Trigonal LaNdO2S from first principles

LaNdO2S was modelled from LaGdO2S (P3m1; itself made from Gd2O2S by substitution) by replacing Gd by Nd.

Method
The geometry is from PBE (VASP, 520 eV cutoff) under symmetry constraints. Single-point runs followed with r2SCAN (VASP). Values from the machine-learned potential SevenNet-l3i5 follow a separate relaxation.

Computing times, on virtual CPUs of a shared server
Method | k-points | One run
PBE (VASP) | 12×12×6 | 2.2 min on 12 CPUs
r2SCAN (VASP) | 12×12×6 | 8.8 min on 6 CPUs
SevenNet-l3i5 | n/a | under 1 s on 1 CPU
One run is the wall time to compute the 5-atom cell from scratch, at fixed geometry with those k-points, plus any analysis of its bands, orbitals and charges, which differs between methods.

The formation energy's elemental references include the S8 molecule. PBE: The 4f electrons are frozen in the core as in Lu3+, so there are no 4f levels or moments; without U the 4f levels lie too near the Fermi level. r2SCAN: The 4f electrons are frozen in the core as in Lu3+, so there are no 4f levels or moments; without U the 4f levels lie too near the Fermi level. The spins were started parallel, and another order may lie lower.

Structure
The crystal is trigonal (P3m1). Its primitive cell in extended XYZ format, in Å:
5
Lattice="1.9991 3.4625 0 1.9991 -3.4625 0 0 0 -6.9057" pbc="T T T"
O 1.999 -1.154 -4.364
O 1.999 1.154 -2.591
S 0 0 -6.869
La 1.999 -1.154 -1.928
Nd 1.999 1.154 -4.965

La has 4 O at 2.40 to 2.44 and 3 S at 3.03 Å; Nd has 4 O at 2.37 to 2.39 and 3 S at 2.99 Å.

Properties
Property | Method and value
Band gap (eV) | PBE gives 0.70, r2SCAN gives 0.00
Formation energy (eV/atom) | PBE gives −3.119, SevenNet-l3i5 gives −3.139
Spin moment per atom (μB) | PBE gives 0.60, r2SCAN gives 0.60
Volume per atom (Å³) | PBE gives 19.12, SevenNet-l3i5 gives 19.38
Bulk modulus (GPa) | SevenNet-l3i5 gives 101

In PBE the valence edge is mainly Nd f; the conduction edge is mainly Nd f.

Stability
At 0 K, SevenNet-l3i5 finds no imaginary vibration in a supercell of 40 atoms.